Relaxed structures from a DFT study of interstitial Zn in CaF2 (Fm-3m)

They can include metastable forms and reference structures, such as a clean host or a free molecule. Learned potentials proposed many of the starting structures, and made any amorphous part.

A periodic cell (Ca20F40Zn, charge +2), relaxed in r2SCAN:
61
Lattice="-2.7192 5.4383 8.1575 8.1575 5.4383 2.7192 -8.1575 5.4383 -2.7192" pbc="T T T"
F -6.775 6.779 -1.356
Ca -2.72 2.717 -0.004
Ca -5.429 5.447 0.002
Ca -2.72 8.159 -0.002
F -4.072 4.082 1.341
F -1.374 6.792 1.349
F -1.37 9.522 1.35
F -1.361 4.091 1.364
F 1.38 4.093 1.359
F 4.089 4.085 1.364
F -4.082 6.783 1.357
F 1.335 6.78 1.35
F -4.077 9.531 1.359
F 1.339 9.531 1.355
F -6.898 6.898 1.464
Ca 0.013 2.716 2.527
Ca -2.715 5.43 2.707
Ca 2.725 5.426 2.725
Zn -8.155 8.157 2.712
Ca -5.25 8.156 2.725
Ca -0.035 8.157 2.69
Ca -2.711 10.887 2.708
F 1.366 6.805 4.048
F -9.435 9.427 3.982
F -6.918 9.407 3.966
F 1.368 9.514 4.048
F -4.082 6.782 4.097
F -1.389 6.798 4.068
F 4.085 6.792 4.065
F 6.798 6.783 4.074
F -4.09 9.534 4.1
F -1.391 9.51 4.069
F -4.074 12.221 4.056
F -1.244 3.972 4.182
F 1.274 3.987 4.17
F -1.258 12.329 4.167
Ca -0.002 5.638 5.437
Ca 2.747 8.157 5.402
Ca 0.001 10.675 5.435
Ca -5.442 10.868 5.448
Ca -2.907 13.598 5.426
Ca -2.746 8.157 5.47
F -1.254 12.343 6.683
F 1.264 12.326 6.704
F -4.085 6.792 6.806
F -1.365 6.807 6.824
F 1.39 6.797 6.804
F -6.798 9.531 6.788
F -4.084 9.52 6.81
F -1.366 9.516 6.824
F 1.389 9.507 6.802
F 4.087 9.533 6.771
F -6.783 12.231 6.802
F -4.072 12.222 6.797
Ca 0.034 8.157 8.183
Ca -2.728 10.883 8.151
Ca 2.71 10.887 8.161
Ca -0.012 13.594 8.342
F 4.075 9.53 9.513
F 1.357 12.22 9.514
Ca 5.432 10.865 10.865

A periodic cell (Ca20F40Zn, charge -2), relaxed in r2SCAN:
61
Lattice="-2.7192 5.4383 8.1575 8.1575 5.4383 2.7192 -8.1575 5.4383 -2.7192" pbc="T T T"
F -6.794 6.8 -1.4
F -4.066 4.066 -1.335
Ca -5.394 5.465 -0.071
Ca -2.72 2.715 -0.005
Ca -2.718 8.158 -0.002
Ca -0.045 5.465 0.065
Ca -0.05 10.846 0.068
F -6.675 6.762 1.241
F -4.079 4.065 1.334
F -1.372 4.062 1.334
F 1.362 4.073 1.313
F -4.059 6.809 1.344
F -4.051 9.502 1.346
F -1.388 6.805 1.353
F 1.355 6.801 1.397
F 4.09 6.81 1.378
F -1.382 9.502 1.36
F 1.356 9.511 1.396
Ca 0.028 2.715 2.648
Ca 2.769 5.408 2.643
Ca -2.788 5.41 2.671
Zn -8.154 8.184 2.714
Ca -5.368 8.154 2.744
Ca -2.788 10.902 2.67
Ca 0.002 8.157 2.899
F -1.488 4.102 3.946
F 1.502 4.09 3.945
F -1.461 6.703 3.947
F -1.477 12.212 3.942
F 1.487 6.697 3.973
F -1.461 9.614 3.952
F 1.486 9.608 3.974
F -4.038 6.799 4.08
F 4.078 6.808 4.051
F 6.785 6.809 4.051
F -4.04 9.512 4.08
F -4.116 12.237 4.072
F -9.649 9.539 4.201
F -6.678 9.541 4.212
Ca -0.002 5.71 5.437
Ca -2.537 8.158 5.429
Ca 2.535 8.156 5.441
Ca 0.001 10.634 5.433
Ca -2.786 13.594 5.407
Ca -5.368 10.846 5.483
F -4.076 6.81 6.819
F -4.077 9.505 6.822
F 4.034 9.511 6.791
F -6.773 12.245 6.795
F -4.102 12.249 6.806
F -1.489 6.703 6.902
F 1.465 6.703 6.925
F -1.484 9.613 6.893
F 1.458 9.615 6.921
F -1.489 12.211 6.914
F 1.482 12.209 6.92
Ca -0.004 8.16 7.973
Ca 2.788 10.906 8.203
Ca -0.025 13.594 8.223
F 1.386 9.504 9.513
F 4.056 9.503 9.525

A periodic cell (Ca20F40Zn, charge -1, atomic moments summing to 0.4 μB), relaxed in r2SCAN:
61
Lattice="-2.7192 5.4383 8.1575 8.1575 5.4383 2.7192 -8.1575 5.4383 -2.7192" pbc="T T T"
F -6.795 6.801 -1.392
F -4.065 4.068 -1.339
Ca -2.72 2.717 -0.002
Ca -5.404 5.441 -0.049
Ca -0.034 5.443 0.042
Ca -2.719 8.159 -0.003
Ca -0.036 10.87 0.042
F -4.079 4.069 1.349
F -1.372 4.067 1.334
F 1.363 4.074 1.325
F -6.697 6.74 1.26
F -4.059 6.807 1.345
F -4.057 9.505 1.344
F -1.369 6.806 1.355
F 1.356 6.8 1.387
F 4.091 6.807 1.378
F -1.367 9.506 1.358
F 1.355 9.513 1.386
Ca 0.014 2.718 2.643
Ca -2.763 5.433 2.681
Ca 2.755 5.433 2.672
Zn -8.156 8.162 2.715
Ca -5.366 8.158 2.732
Ca -2.765 10.88 2.679
Ca -0.001 8.156 2.802
F -1.457 4.132 3.973
F 1.464 4.128 3.976
F -1.426 6.757 3.995
F 1.438 6.755 4.01
F -1.426 9.557 3.995
F 1.439 9.556 4.011
F -1.456 12.182 3.971
F -4.048 6.8 4.079
F 4.078 6.807 4.067
F 6.786 6.807 4.053
F -4.047 9.513 4.081
F -4.108 12.239 4.073
F -9.619 9.571 4.173
F -6.702 9.569 4.181
Ca 0.001 5.627 5.437
Ca -2.632 8.157 5.437
Ca 2.633 8.154 5.432
Ca 0 10.692 5.435
Ca -2.789 13.595 5.42
Ca -5.394 10.87 5.469
F -4.077 6.807 6.803
F -4.078 9.508 6.804
F 4.047 9.512 6.791
F -6.789 12.244 6.796
F -4.101 12.246 6.807
F -1.44 6.757 6.863
F 1.426 6.758 6.876
F -1.438 9.557 6.861
F 1.426 9.557 6.874
F -1.462 12.182 6.892
F 1.458 12.181 6.898
Ca 0.002 8.156 8.069
Ca 2.765 10.88 8.192
Ca -0.014 13.596 8.228
F 1.367 9.507 9.513
F 4.058 9.504 9.525

A periodic cell (Ca20F40Zn, charge +1, atomic moments summing to 0.8 μB), relaxed in r2SCAN:
61
Lattice="-2.7192 5.4383 8.1575 8.1575 5.4383 2.7192 -8.1575 5.4383 -2.7192" pbc="T T T"
F -6.79 6.788 -1.38
F -4.078 6.793 -1.356
F -4.079 4.079 -1.346
Ca -2.719 2.718 -0.003
Ca -5.427 5.44 0.003
Ca -2.719 8.156 -0.003
F -1.358 4.079 1.339
F 1.368 4.085 1.341
F -1.36 6.793 1.35
F -1.361 9.519 1.349
F -4.071 4.081 1.356
F 4.08 4.081 1.364
F -6.791 6.795 1.355
F -4.059 6.793 1.357
F 1.351 6.788 1.374
F 4.078 6.793 1.376
F -4.061 9.518 1.358
F 1.351 9.523 1.372
Ca 0.008 2.715 2.554
Ca -2.712 5.434 2.706
Ca 2.73 5.434 2.723
Zn -8.16 8.168 2.716
Ca -5.277 8.153 2.724
Ca -0.023 8.158 2.697
Ca -2.714 10.879 2.705
F -1.357 4.08 4.074
F 1.363 4.08 4.078
F -4.061 6.787 4.083
F -1.368 6.816 4.071
F 1.365 6.816 4.066
F 4.086 6.794 4.076
F 6.799 6.793 4.056
F -9.52 9.516 4.074
F -6.801 9.52 4.079
F -4.064 9.523 4.084
F -1.369 9.501 4.071
F 1.364 9.499 4.066
F -4.097 12.226 4.068
F -1.361 12.235 4.069
Ca 0.001 5.616 5.436
Ca 2.738 8.158 5.412
Ca 0 10.709 5.435
Ca -5.445 10.872 5.446
Ca -2.883 13.592 5.428
Ca -2.738 8.158 5.459
F -4.085 6.794 6.795
F -1.364 6.815 6.805
F 1.369 6.817 6.8
F -4.085 9.519 6.796
F -1.363 9.499 6.805
F 1.369 9.501 6.799
F 4.063 9.523 6.787
F -4.098 12.231 6.794
F -1.365 12.233 6.796
F 1.362 12.234 6.802
Ca -2.73 10.878 8.149
Ca 0.024 8.158 8.174
Ca 2.713 10.879 8.166
Ca -0.007 13.592 8.317
F 4.061 9.518 9.513
Ca 5.428 10.872 10.867

A periodic cell (Ca20F40Zn, charge +2), relaxed in r2SCAN:
61
Lattice="-2.7192 5.4383 8.1575 8.1575 5.4383 2.7192 -8.1575 5.4383 -2.7192" pbc="T T T"
F -6.735 6.793 -1.401
F -3.978 4.07 -1.286
F -3.866 6.576 -1.201
Ca -2.696 2.453 -0.01
Ca -5.611 5.409 -0.01
Zn -2.707 5.354 0.02
Ca -2.677 8.311 -0.019
F -3.945 4.161 1.237
F -1.494 6.594 1.189
F -1.431 4.088 1.286
F -4.007 6.696 1.308
F -6.784 6.777 1.344
F 1.394 9.476 1.331
F 1.369 4.042 1.355
F 1.363 6.791 1.378
F -1.293 9.448 1.36
F -4.047 9.494 1.369
Ca 0.015 2.695 2.715
Ca 2.715 5.391 2.738
Ca -5.417 8.115 2.699
Ca 0.047 8.132 2.736
Ca -2.655 10.832 2.734
Ca -2.71 5.4 2.919
F -1.319 6.781 4.035
F -1.327 4.04 4.073
F 1.382 4.036 4.073
F 6.863 6.727 4.07
F -4.069 6.776 4.081
F 1.386 6.762 4.094
F 4.094 6.764 4.095
F -9.476 9.478 4.064
F -6.76 9.48 4.07
F -4.018 9.458 4.087
F -1.306 9.482 4.074
F 1.409 9.467 4.08
F -4.027 12.212 4.051
F -1.329 12.208 4.071
Ca -5.381 10.846 5.237
Ca 0.035 5.397 5.431
Ca -2.668 8.119 5.416
Ca 2.732 8.118 5.436
Ca -10.814 10.838 5.393
Ca 0.031 10.856 5.426
Ca -2.676 13.554 5.436
F -4.036 6.784 6.761
F -1.325 6.766 6.758
F 1.381 6.784 6.828
F -1.361 9.475 6.771
F 1.365 9.485 6.775
F 4.077 9.456 6.78
F -4.064 12.178 6.818
F -1.301 12.218 6.785
F 1.393 12.213 6.781
F -4.186 9.637 6.933
Ca 0.007 8.138 8.111
Ca 2.713 10.835 8.12
Ca -2.498 10.867 8.138
Ca 0.046 13.571 8.14
F 1.352 9.438 9.491
F 4.115 9.518 9.477
F 1.353 12.156 9.501

A periodic cell (Ca20F40Zn, charge +2), relaxed in r2SCAN:
61
Lattice="-2.7192 5.4383 8.1575 8.1575 5.4383 2.7192 -8.1575 5.4383 -2.7192" pbc="T T T"
F -6.75 6.824 -1.372
F -4.067 4.092 -1.344
F -4.057 6.798 -1.326
Ca -2.678 8.178 -0.203
Ca -2.712 2.714 -0.018
Ca -5.41 5.447 -0.002
Ca 0.039 5.462 0.036
F -1.323 4.043 1.34
F -6.759 6.786 1.342
F -4.071 4.077 1.36
F 1.403 4.106 1.379
F -1.423 6.832 1.422
F 1.381 6.812 1.392
F 4.107 6.8 1.372
F -3.992 9.435 1.421
F 1.344 9.556 1.368
F -3.944 6.91 1.464
F -1.491 9.345 1.558
Ca 0.063 2.736 2.698
Ca -2.695 5.225 2.724
Ca 2.759 5.447 2.728
Zn -2.736 8.118 2.684
Ca -5.618 8.158 2.721
Ca 0.219 8.186 2.771
Ca -2.661 11.081 2.761
F -1.513 6.99 3.929
F -3.877 9.355 3.922
F -4.005 6.843 3.979
F -1.289 4.138 4.11
F 1.391 4.104 4.081
F 1.365 6.786 4.132
F 4.093 6.805 4.102
F 6.85 6.763 4.056
F -9.447 9.536 4.105
F -6.723 9.543 4.114
F -1.34 9.547 4.094
F 1.422 9.544 4.123
F -4.049 12.211 4.136
F -1.293 12.312 4.101
Ca 0.06 5.44 5.485
Ca 2.732 8.155 5.489
Ca -5.429 10.899 5.477
Ca 0.03 10.888 5.475
Ca -2.645 13.616 5.488
Ca -2.672 8.205 5.633
F -4.048 6.814 6.788
F -1.3 6.808 6.765
F 1.395 6.809 6.842
F -1.323 9.55 6.849
F 1.398 9.538 6.815
F 4.114 9.49 6.849
F -4.07 9.558 6.788
F -4.02 12.245 6.809
F -1.322 12.248 6.83
F 1.381 12.246 6.826
Ca -2.639 5.481 8.14
Ca 0.041 8.187 8.171
Ca 2.752 10.902 8.158
Ca 0.028 13.605 8.189
F 1.398 9.55 9.519
F 4.151 9.569 9.565

A periodic cell (Ca20F40Zn, charge +1, atomic moments summing to 0.8 μB), relaxed in r2SCAN:
61
Lattice="-2.7192 5.4383 8.1575 8.1575 5.4383 2.7192 -8.1575 5.4383 -2.7192" pbc="T T T"
F -6.739 6.767 -1.391
Ca -2.655 2.726 -0.03
Ca -5.376 5.415 -0.042
Ca -2.68 8.162 -0.034
F -4.027 4.08 1.329
F -4.064 6.812 1.328
F -1.352 6.802 1.301
F 1.446 6.807 1.322
F -4.038 9.513 1.348
F -1.329 9.509 1.34
F 1.404 9.519 1.329
F -1.286 4.047 1.357
F 1.405 4.079 1.381
F -6.745 6.75 1.351
Ca 0.035 2.483 2.696
Ca -2.793 5.467 2.685
Ca 2.936 5.47 2.699
Ca -5.407 8.16 2.703
Ca 0.046 8.23 2.687
Ca -2.693 10.852 2.718
Zn 0.081 5.296 2.752
F -1.282 4.064 4.04
F 1.366 4.065 4.037
F 6.826 6.749 4.046
F -4.049 6.813 4.054
F -1.331 6.79 4.095
F 1.432 6.766 4.086
F 4.158 6.819 4.07
F -9.479 9.509 4.062
F -6.752 9.523 4.063
F -4.042 9.509 4.066
F -1.313 9.508 4.068
F 1.416 9.498 4.057
F -4.037 12.233 4.056
F -1.33 12.19 4.076
Ca -2.68 8.161 5.428
Ca 2.774 8.158 5.427
Ca 0.065 10.847 5.442
Ca -10.854 10.854 5.407
Ca -5.39 10.876 5.423
Ca -2.68 13.599 5.403
Ca 0.036 5.476 5.588
F -4.023 6.799 6.774
F -1.327 6.815 6.82
F 1.413 6.819 6.811
F -6.74 9.511 6.772
F -4.027 9.528 6.779
F -1.306 9.516 6.792
F 1.42 9.513 6.787
F 4.133 9.522 6.77
F -6.747 12.238 6.782
F -4.031 12.25 6.753
F -1.303 12.249 6.755
F 1.405 12.239 6.779
Ca -2.668 10.904 8.025
Ca 2.78 10.881 8.129
Ca 0.062 13.595 8.141
Ca 0.055 8.169 8.156
F 1.422 9.526 9.489
F 4.125 9.511 9.484
F 1.446 12.249 9.487

A periodic cell (Ca20F40Zn, charge -1, atomic moments summing to 0.4 μB), relaxed in r2SCAN:
61
Lattice="-2.7192 5.4383 8.1575 8.1575 5.4383 2.7192 -8.1575 5.4383 -2.7192" pbc="T T T"
F -6.7 6.789 -1.411
Ca -2.699 2.665 -0.099
Ca -2.698 8.126 -0.077
Ca -5.314 5.452 0.094
F -3.949 3.944 1.226
F -1.406 6.63 1.245
F -1.324 9.364 1.208
F -1.321 4.023 1.297
F 1.375 4.025 1.292
F 1.374 6.691 1.315
F -3.99 6.859 1.304
F 1.43 9.421 1.25
F -4.05 9.499 1.33
F 4.099 4.057 1.368
F -6.877 7.083 1.436
Ca -0.101 7.821 2.626
Ca -0.022 2.655 2.656
Ca -2.805 5.335 2.672
Ca 2.743 5.403 2.697
Ca -5.379 8.135 2.71
Ca -2.769 10.871 2.677
Zn 0.157 10.433 3.015
F -1.663 9.167 3.779
F -1.345 3.955 4.022
F 1.382 4.155 4.022
F -1.378 6.581 4.046
F 4.042 6.777 4.046
F 6.717 6.802 3.965
F -9.507 9.493 4.028
F -6.808 9.506 4.043
F -4.12 12.244 4.025
F -4.015 6.788 4.063
F 1.367 6.811 4.053
F -4.148 9.53 4.078
F -1.453 12.099 4.205
F 2.519 10.621 5.165
Ca 0.018 5.378 5.406
Ca -2.714 8.092 5.407
Ca 2.697 8.263 5.393
Ca -5.44 10.876 5.381
Ca -2.694 13.542 5.433
Ca 0.228 10.972 5.64
F -4.053 6.732 6.748
F 1.35 6.774 6.746
F -4.053 9.464 6.742
F -1.322 9.504 6.676
F -4.04 12.178 6.746
F -1.355 6.769 6.768
F 4.154 9.438 6.832
F -6.762 9.52 6.754
F -6.756 12.211 6.755
F 1.336 9.429 6.947
F -1.305 12.231 6.851
F 1.461 12.329 6.935
Ca 0.006 8.101 8.137
Ca -2.694 10.793 8.083
Ca 2.778 10.826 8.094
Ca 0.038 13.592 8.158
Ca -2.692 16.273 8.152
F 4.102 9.482 9.47
F 1.375 12.188 9.506

A periodic cell (Ca20F40Zn, charge -1, atomic moments summing to 0.4 μB), relaxed in r2SCAN:
61
Lattice="-2.7192 5.4383 8.1575 8.1575 5.4383 2.7192 -8.1575 5.4383 -2.7192" pbc="T T T"
F -6.562 6.728 -1.475
Ca -2.668 2.747 -0.149
Ca -0.031 5.309 0.041
Ca -5.414 5.428 -0.043
Ca -2.726 8.163 -0.031
F -0.331 2.889 0.264
F -4.159 4.121 1.25
F -6.678 6.775 1.322
F -4.095 6.878 1.349
F -1.441 9.396 1.329
F -4.143 9.547 1.34
F 1.531 4.152 1.361
F -1.363 6.757 1.351
F 1.321 6.82 1.393
F 1.34 9.528 1.372
F -0.956 11.755 1.781
Ca 0.288 2.61 2.536
Zn -2.335 3.114 2.561
Ca 2.713 5.482 2.703
Ca -5.486 8.219 2.708
Ca -0.02 8.229 2.7
Ca -2.769 10.903 2.721
Ca -2.787 5.755 2.824
F 4.089 6.77 3.947
F -6.83 9.565 4.048
F -4.117 9.554 4.046
F 1.275 4.095 4.053
F 1.361 6.818 4.075
F -4.167 6.943 4.148
F -1.37 7.035 4.095
F 1.332 9.53 4.077
F -1.406 9.675 4.089
F -4.141 12.226 4.147
F -9.501 9.514 4.169
F -1.102 12.552 4.314
F -1.692 4.468 4.411
Ca -0.015 5.495 5.434
Ca 2.743 8.186 5.394
Ca -5.499 10.926 5.403
Ca 0.009 10.937 5.422
Ca -2.748 8.244 5.529
Ca -2.736 13.614 5.525
F -1.355 6.809 6.733
F -6.828 9.519 6.731
F -4.184 9.641 6.679
F -1.319 9.571 6.745
F 3.944 9.639 6.742
F -4.149 6.728 6.755
F 1.349 6.857 6.76
F 1.338 9.55 6.767
F -4.086 12.245 6.83
F -6.758 12.264 6.774
F 1.328 12.289 6.769
F -1.408 12.199 6.894
Ca -2.697 5.491 8.13
Ca -0.007 8.203 8.088
Ca 2.669 10.895 8.136
Ca -0.051 13.589 8.157
F 1.391 9.531 9.496
F 4.069 9.544 9.501
F 1.323 12.255 9.462

A periodic cell (Ca20F40Zn, charge -2), relaxed in r2SCAN:
61
Lattice="-2.7192 5.4383 8.1575 8.1575 5.4383 2.7192 -8.1575 5.4383 -2.7192" pbc="T T T"
F -6.754 6.78 -1.617
Ca -5.453 5.336 -0.267
Ca -2.709 2.67 -0.132
Ca -2.773 8.119 0.01
F -7.204 6.28 0.73
F -3.976 4.048 1.22
F 1.389 9.426 1.152
F -1.295 3.99 1.275
F 1.375 4.053 1.295
F -1.323 6.742 1.254
F 1.389 6.759 1.285
F -1.341 9.485 1.283
F -4.049 9.629 1.33
F 4.105 4.017 1.369
Zn -5.184 5.992 2.374
Ca 2.745 5.432 2.638
Ca 0.062 8.14 2.574
Ca 0.018 2.664 2.687
Ca -2.546 5.345 2.662
Ca -2.657 10.9 2.656
Ca -5.518 8.554 2.782
F -7.619 7.699 2.94
F 1.366 4.12 3.925
F -1.16 6.824 3.907
F 1.419 9.295 3.91
F -1.284 4.053 4.024
F 1.47 6.733 4.028
F 4.141 6.832 4.022
F 6.844 6.764 4.031
F -9.499 9.531 3.993
F -1.304 9.497 3.986
F -4.099 12.179 4.013
F -1.48 12.243 4.031
F -3.955 9.59 4.056
F -6.822 9.91 4.064
F -3.508 6.346 4.394
F -5.702 7.71 4.868
Ca -0.003 5.494 5.332
Ca 0.04 10.889 5.321
Ca -2.715 8.147 5.371
Ca 2.767 8.211 5.374
Ca -5.373 10.92 5.418
Ca -2.647 13.562 5.44
F -1.343 6.792 6.657
F 1.375 6.986 6.716
F -6.765 9.476 6.696
F -1.4 9.475 6.717
F -6.768 12.205 6.708
F 4.184 9.303 6.765
F -4.064 9.538 6.756
F -1.379 12.128 6.827
F -4.059 12.247 6.774
F -4.028 6.799 6.859
F 1.188 9.653 6.933
Ca 0.17 13.575 7.919
Ca -2.701 5.407 8.057
Ca 0.005 8.171 8.093
Ca -2.689 10.828 8.105
Ca 2.811 10.892 8.068
F 4.094 9.488 9.474
F 1.311 12.136 9.486

A periodic cell (Ca20F40Zn, charge -1, atomic moments summing to 0.3 μB), relaxed in r2SCAN:
61
Lattice="-2.7192 5.4383 8.1575 8.1575 5.4383 2.7192 -8.1575 5.4383 -2.7192" pbc="T T T"
F -6.725 6.784 -1.624
Ca -5.476 5.303 -0.316
Ca -2.708 2.669 -0.124
Ca -2.711 8.166 -0.045
F -7.136 6.317 0.767
F -3.987 4.074 1.228
F 1.375 9.41 1.158
F -1.296 3.988 1.282
F 1.383 4.048 1.292
F -1.409 6.747 1.262
F 1.354 6.747 1.304
F -4.05 9.536 1.32
F -1.329 9.487 1.278
F 4.021 6.702 1.35
Zn -5.173 5.993 2.338
Ca 2.734 5.421 2.641
Ca 0.06 8.136 2.597
Ca -2.661 10.884 2.641
Ca 0.025 2.656 2.666
Ca -2.508 5.312 2.696
Ca -5.541 8.585 2.817
F -7.585 7.637 2.974
F 1.365 4.102 3.934
F -1.162 6.798 3.91
F -1.277 4.027 4.036
F 1.468 6.731 4.047
F 4.141 6.799 4.024
F 6.849 6.757 4.022
F 1.437 9.33 3.951
F -9.501 9.527 3.988
F -1.316 9.48 3.977
F -4.085 12.188 4.017
F -1.47 12.229 4.012
F -3.966 9.593 4.06
F -6.828 9.908 4.081
F -3.564 6.42 4.308
F -5.745 7.659 4.845
Ca -0.007 5.488 5.347
Ca -0.033 10.89 5.302
Ca -2.716 8.155 5.385
Ca 2.777 8.151 5.37
Ca -5.379 10.933 5.436
Ca -2.652 13.563 5.418
F -1.333 6.809 6.654
F 4.15 9.357 6.736
F -6.762 9.467 6.689
F -1.384 9.493 6.715
F -4.025 6.797 6.843
F 1.399 6.988 6.763
F -4.067 9.54 6.761
F -1.403 12.135 6.819
F -6.762 12.215 6.799
F -4.057 12.263 6.769
F 1.253 9.709 6.855
Ca 0.145 13.559 7.931
Ca -2.682 5.418 8.054
Ca 0.023 8.208 8.073
Ca -2.704 10.836 8.114
Ca 2.823 10.909 8.118
F 1.404 9.476 9.492
F 4.105 9.5 9.462

A periodic cell (Ca39F78Zn, charge +2), relaxed in r2SCAN:
118
Lattice="-8.1575 5.4383 8.1575 -8.1575 -8.1575 5.4383 8.1575 5.4383 8.1575" pbc="T T T"
F -1.357 -1.361 1.359
Ca -2.698 -0.028 2.699
F -4.077 -4.08 4.077
F -4.066 -1.355 4.069
F -1.36 -1.361 4.081
F -1.37 1.344 4.059
F 1.352 1.366 4.075
F -4.184 1.465 4.186
Ca -2.703 -2.735 5.438
Ca -5.438 -0.209 5.443
Ca 0.02 -0.018 5.43
Zn -5.438 2.72 5.43
Ca -2.508 2.719 5.437
Ca 2.721 2.718 5.438
Ca -5.438 -5.411 5.456
F -6.69 1.47 6.693
F -4.175 1.458 6.704
F -6.704 3.986 6.697
F -4.187 3.973 6.68
F -6.796 -6.787 6.79
F -6.793 -4.056 6.8
F -4.083 -4.058 6.803
F -1.361 -1.358 6.797
F -6.814 -1.346 6.821
F -4.062 -1.35 6.818
F -1.363 1.342 6.809
F 1.353 1.357 6.792
F -1.372 4.093 6.818
F 1.352 4.071 6.798
F 4.086 4.071 6.801
Ca -8.137 -5.432 8.138
Ca 2.72 5.403 8.147
Ca -5.438 -2.73 8.193
Ca -8.178 -0.021 8.187
Ca -2.701 -0.016 8.182
Ca 0.02 2.711 8.176
Ca -5.439 2.719 8.364
F -9.52 -4.062 9.502
F -6.806 -4.078 9.525
F -4.068 -4.077 9.523
F -9.52 -1.364 9.519
F -6.796 -1.353 9.528
F -4.081 -1.352 9.529
F -1.36 -1.359 9.514
F -6.812 1.347 9.514
F -4.065 1.349 9.514
F 1.365 1.337 9.512
F -9.513 1.361 9.517
F -1.362 1.363 9.517
F -6.811 4.099 9.504
F -4.063 4.1 9.501
F -1.358 4.079 9.514
F 1.361 4.067 9.525
F 4.08 4.067 9.523
Ca -8.138 -2.702 10.885
Ca -2.738 -2.7 10.884
Ca -10.86 0.014 10.876
Ca -5.438 -0.018 10.905
Ca -0.017 0.016 10.874
Ca -8.173 2.719 10.892
Ca -2.701 2.72 10.891
Ca 2.72 2.691 10.859
Ca -0.016 5.412 10.86
Ca -5.437 5.472 10.886
F -12.224 -1.366 12.248
F -9.518 -1.358 12.232
F -1.356 -1.36 12.232
F -9.518 1.36 12.237
F -6.798 1.36 12.235
F -4.077 1.358 12.236
F -1.358 1.36 12.234
F 1.357 1.36 12.237
F -6.794 4.082 12.215
F -4.08 4.082 12.212
F -1.357 4.078 12.24
F 1.35 4.081 12.225
F -4.071 6.804 12.235
F -1.351 6.784 12.217
F -6.795 -1.363 12.258
F -4.081 -1.363 12.257
F 1.456 6.892 12.336
Ca -10.855 -2.691 13.615
Ca -0.015 -2.695 13.61
Ca -8.174 0 13.58
Ca -2.7 -0.002 13.58
Ca -5.437 2.737 13.566
Ca -0.016 2.704 13.596
Ca -2.736 5.419 13.588
Ca -0.21 8.157 13.596
F -12.235 -1.348 14.947
F -6.796 4.072 14.941
F -4.08 4.07 14.944
F -4.067 6.795 14.947
F -9.515 -1.359 14.959
F -6.812 -1.38 14.963
F -4.062 -1.383 14.97
F -1.357 -1.361 14.954
F -9.515 1.357 14.953
F -6.813 1.373 14.959
F -4.064 1.37 14.951
F -1.363 1.354 14.956
F -1.356 4.079 14.955
F -1.349 6.777 14.971
F -1.353 9.53 14.972
Ca -5.438 0 16.101
Ca -10.895 0.008 16.297
Ca -8.179 2.74 16.285
Ca -2.701 2.734 16.288
Ca -5.437 5.448 16.279
Ca -2.737 8.149 16.333
F -9.506 1.379 17.661
F -6.815 4.064 17.651
F -4.062 4.069 17.651
F -4.082 6.776 17.672
F -6.688 1.249 17.775
F -4.172 1.261 17.762
Ca -5.438 2.929 19.029
F -6.808 4.079 20.401
